Relaxed structures: Ga

The crystal structure of Ga was changed from I-43d to C2/c, bcc or Cmce. The composition was held, and the atoms and the lattice relaxed within each structure's symmetry.

Ga (C2/c), relaxed in PBE (VASP):
{"group": "C2/c", "cell": {"a": 2.775, "b": 8.102, "c": 3.419, "beta": 93.88}, "sites": [["Ga", "4e", 0, 0.1333, 0.25]]}

Ga (Im-3m), unstable to distortion according to a learned potential, relaxed in PBE (VASP):
{"group": "Im-3m", "cell": {"a": 3.373}, "sites": [["Ga", "2a", 0, 0, 0]]}
